Relaxed structures: HfO2

In HfO2, one Hf atom in 8 was replaced by Gd or Er. All runs used one cell of 24 atoms, in which the atoms and the lattice relaxed.

HfO2 (P42/nmc), relaxed in PBEsol:
{"group": "P4_2/nmc", "origin": 2, "cell": {"a": 3.567, "c": 5.166}, "sites": [["Hf", "2a", 0.25, 0.75, 0.25], ["O", "4d", 0.25, 0.25, 0.0499]]}

Gd substituting for Hf in HfO2 (P42/nmc), 1 in 8, spin-polarized, relaxed in PBEsol:
{"group": "I-4m2", "cell": {"a": 7.216, "c": 10.325}, "sites": [["Gd", "2a", 0, 0, 0], ["Hf", "2b", 0, 0, 0.5], ["Hf", "4f", 0, 0.5, 0.504], ["Hf", "8h", 0.2475, 0.2525, 0.25], ["O", "8i", 0, 0.2251, 0.3525], ["O", "8i", 0, 0.2475, 0.8496], ["O", "8i", 0, 0.2573, 0.6008], ["O", "8i", 0, 0.2732, 0.1128]]}

Gd substituting for Hf in HfO2 (P42/nmc), 1 in 8, spin-polarized, relaxed in r2SCAN:
{"group": "I-4m2", "cell": {"a": 7.247, "c": 10.421}, "sites": [["Gd", "2a", 0, 0, 0], ["Hf", "2b", 0, 0, 0.5], ["Hf", "4f", 0, 0.5, 0.5043], ["Hf", "8h", 0.2473, 0.2527, 0.25], ["O", "8i", 0, 0.2223, 0.3492], ["O", "8i", 0, 0.2484, 0.8463], ["O", "8i", 0, 0.2569, 0.5968], ["O", "8i", 0, 0.2751, 0.111]]}

Er substituting for Hf in HfO2 (P42/nmc), 1 in 8, spin-polarized, relaxed in PBEsol:
{"group": "I-4m2", "cell": {"a": 7.173, "c": 10.301}, "sites": [["Er", "2a", 0, 0, 0], ["Hf", "2b", 0, 0, 0.5], ["Hf", "4f", 0, 0.5, 0.5023], ["Hf", "8h", 0.2482, 0.2518, 0.25], ["O", "8i", 0, 0.2312, 0.3534], ["O", "8i", 0, 0.2434, 0.8525], ["O", "8i", 0, 0.2573, 0.6027], ["O", "8i", 0, 0.266, 0.11]]}

Er substituting for Hf in HfO2 (P42/nmc), 1 in 8, spin-polarized, relaxed in r2SCAN:
{"group": "I-4m2", "cell": {"a": 7.186, "c": 10.388}, "sites": [["Er", "2a", 0, 0, 0], ["Hf", "2b", 0, 0, 0.5], ["Hf", "4f", 0, 0.5, 0.5019], ["Hf", "8h", 0.2483, 0.2517, 0.25], ["O", "8i", 0, 0.2331, 0.3508], ["O", "8i", 0, 0.2436, 0.8501], ["O", "8i", 0, 0.2564, 0.5999], ["O", "8i", 0, 0.2641, 0.1067]]}

Er substituting for Hf in HfO2 (P42/nmc), 1 in 8, spin-polarized, relaxed in HSE06:
{"group": "I-4m2", "cell": {"a": 7.174, "c": 10.34}, "sites": [["Er", "2a", 0, 0, 0], ["Hf", "2b", 0, 0, 0.5], ["Hf", "4f", 0, 0.5, 0.5012], ["Hf", "8h", 0.2488, 0.2512, 0.25], ["O", "8i", 0, 0.2378, 0.3519], ["O", "8i", 0, 0.2436, 0.8519], ["O", "8i", 0, 0.2554, 0.6016], ["O", "8i", 0, 0.2599, 0.1058]]}
